Relaxed structures: Sb4SeTe5

In Sb4SeTe5, one Se atom in 4 was replaced by P, Cl or As. All runs used one cell of 40 atoms, in which the atoms and the lattice relaxed.

Sb4SeTe5 (P2/m), relaxed in r2SCAN+D3(BJ) (VASP):
{"group": "P2/m", "cell": {"a": 7.329, "b": 4.236, "c": 10.599, "beta": 103.06}, "sites": [["Sb", "2m", 0.3896, 0, 0.1881], ["Sb", "2n", 0.0989, 0.5, 0.8231], ["Se", "1a", 0, 0, 0], ["Te", "1e", 0.5, 0.5, 0], ["Te", "2m", 0.2177, 0, 0.659], ["Te", "2n", 0.2825, 0.5, 0.3565]]}

Sb4SeTe5 (P2/m), relaxed in PBE+D3(BJ) (VASP):
{"group": "P2/m", "cell": {"a": 7.303, "b": 4.23, "c": 10.233, "beta": 103.47}, "sites": [["Sb", "2m", 0.3899, 0, 0.1933], ["Sb", "2n", 0.0965, 0.5, 0.8173], ["Se", "1a", 0, 0, 0], ["Te", "1e", 0.5, 0.5, 0], ["Te", "2m", 0.2135, 0, 0.6459], ["Te", "2n", 0.2869, 0.5, 0.3706]]}

P substituting for Se in Sb4SeTe5 (P2/m), 1 in 4, relaxed in r2SCAN+D3(BJ) (VASP):
{"group": "C2/m", "cell": {"a": 14.644, "b": 16.82, "c": 11.36, "beta": 116.1}, "sites": [["P", "2a", 0, 0, 0], ["Sb", "4i", 0.0965, 0, 0.8239], ["Sb", "4i", 0.0986, 0.5, 0.809], ["Sb", "8j", 0.0986, 0.249, 0.8058], ["Sb", "8j", 0.1335, 0.1209, 0.1677], ["Sb", "8j", 0.1418, 0.3753, 0.1829], ["Se", "2b", 0, 0.5, 0], ["Se", "4g", 0, 0.2474, 0], ["Te", "4i", 0.216, 0, 0.657], ["Te", "4i", 0.2185, 0.5, 0.6569], ["Te", "8j", 0.0411, 0.1227, 0.3572], ["Te", "8j", 0.0415, 0.3745, 0.3632], ["Te", "8j", 0.2177, 0.2505, 0.6547], ["Te", "8j", 0.2486, 0.3748, 0.9996]]}

P substituting for Se in Sb4SeTe5 (P2/m), 1 in 4, relaxed in PBE+D3(BJ) (VASP):
{"group": "C2/m", "cell": {"a": 14.593, "b": 16.767, "c": 11.082, "beta": 116.54}, "sites": [["P", "2a", 0, 0, 0], ["Sb", "4i", 0.094, 0, 0.8187], ["Sb", "4i", 0.0969, 0.5, 0.8048], ["Sb", "8j", 0.0971, 0.2493, 0.8026], ["Sb", "8j", 0.1344, 0.1206, 0.1725], ["Sb", "8j", 0.1427, 0.3752, 0.1869], ["Se", "2b", 0, 0.5, 0], ["Se", "4g", 0, 0.2486, 0], ["Te", "4i", 0.2116, 0, 0.6464], ["Te", "4i", 0.2158, 0.5, 0.646], ["Te", "8j", 0.0448, 0.1231, 0.3696], ["Te", "8j", 0.045, 0.3748, 0.3745], ["Te", "8j", 0.2153, 0.2514, 0.6448], ["Te", "8j", 0.2489, 0.3748, 0.9997]]}

Cl substituting for Se in Sb4SeTe5 (P2/m), 1 in 4, relaxed in r2SCAN+D3(BJ) (VASP):
{"group": "C2/m", "cell": {"a": 14.668, "b": 17.079, "c": 11.419, "beta": 115.84}, "sites": [["Cl", "2a", 0, 0, 0], ["Sb", "4i", 0.0996, 0, 0.7979], ["Sb", "4i", 0.1006, 0.5, 0.8113], ["Sb", "8j", 0.1012, 0.2514, 0.8158], ["Sb", "8j", 0.1364, 0.3749, 0.1731], ["Sb", "8j", 0.1428, 0.1279, 0.1868], ["Se", "2b", 0, 0.5, 0], ["Se", "4g", 0, 0.2526, 0], ["Te", "4i", 0.2202, 0.5, 0.6561], ["Te", "4i", 0.2205, 0, 0.6561], ["Te", "8j", 0.0371, 0.3753, 0.3549], ["Te", "8j", 0.0372, 0.1274, 0.3613], ["Te", "8j", 0.2218, 0.2504, 0.6594], ["Te", "8j", 0.2485, 0.1244, 0]]}

Cl substituting for Se in Sb4SeTe5 (P2/m), 1 in 4, relaxed in PBE+D3(BJ) (VASP):
{"group": "C2/m", "cell": {"a": 14.596, "b": 17.056, "c": 11.127, "beta": 116.56}, "sites": [["Cl", "2a", 0, 0, 0], ["Sb", "4i", 0.0983, 0.5, 0.807], ["Sb", "4i", 0.0986, 0, 0.7954], ["Sb", "8j", 0.0988, 0.2512, 0.8103], ["Sb", "8j", 0.1381, 0.375, 0.179], ["Sb", "8j", 0.1437, 0.1279, 0.1902], ["Se", "2b", 0, 0.5, 0], ["Se", "4g", 0, 0.2517, 0], ["Te", "4i", 0.2161, 0.5, 0.6453], ["Te", "4i", 0.217, 0, 0.6444], ["Te", "8j", 0.0415, 0.1272, 0.3728], ["Te", "8j", 0.0417, 0.3753, 0.368], ["Te", "8j", 0.2173, 0.2501, 0.6475], ["Te", "8j", 0.2485, 0.1244, 0.9995]]}

As substituting for Se in Sb4SeTe5 (P2/m), 1 in 4, relaxed in r2SCAN+D3(BJ) (VASP):
{"group": "C2/m", "cell": {"a": 14.668, "b": 16.844, "c": 11.373, "beta": 116.09}, "sites": [["As", "2a", 0, 0, 0], ["Sb", "4i", 0.0973, 0, 0.8202], ["Sb", "4i", 0.0987, 0.5, 0.8095], ["Sb", "8j", 0.0986, 0.249, 0.8068], ["Sb", "8j", 0.1361, 0.1226, 0.1715], ["Sb", "8j", 0.1415, 0.3753, 0.1824], ["Se", "2b", 0, 0.5, 0], ["Se", "4g", 0, 0.2476, 0], ["Te", "4i", 0.2175, 0.5, 0.6563], ["Te", "4i", 0.2177, 0, 0.6555], ["Te", "8j", 0.041, 0.3743, 0.3622], ["Te", "8j", 0.0412, 0.123, 0.3577], ["Te", "8j", 0.2162, 0.249, 0.6534], ["Te", "8j", 0.2486, 0.3749, 0.9995]]}

As substituting for Se in Sb4SeTe5 (P2/m), 1 in 4, relaxed in PBE+D3(BJ) (VASP):
{"group": "C2/m", "cell": {"a": 14.621, "b": 16.807, "c": 11.083, "beta": 116.58}, "sites": [["As", "2a", 0, 0, 0], ["Sb", "4i", 0.0952, 0, 0.8145], ["Sb", "4i", 0.0969, 0.5, 0.8049], ["Sb", "8j", 0.0971, 0.2493, 0.8035], ["Sb", "8j", 0.1374, 0.1225, 0.1771], ["Sb", "8j", 0.1423, 0.3753, 0.1864], ["Se", "2b", 0, 0.5, 0], ["Se", "4g", 0, 0.2487, 0], ["Te", "4i", 0.2135, 0, 0.6443], ["Te", "4i", 0.2145, 0.5, 0.6447], ["Te", "8j", 0.0446, 0.3746, 0.3739], ["Te", "8j", 0.0448, 0.1233, 0.3705], ["Te", "8j", 0.2135, 0.2496, 0.643], ["Te", "8j", 0.2488, 0.3749, 0.9996]]}
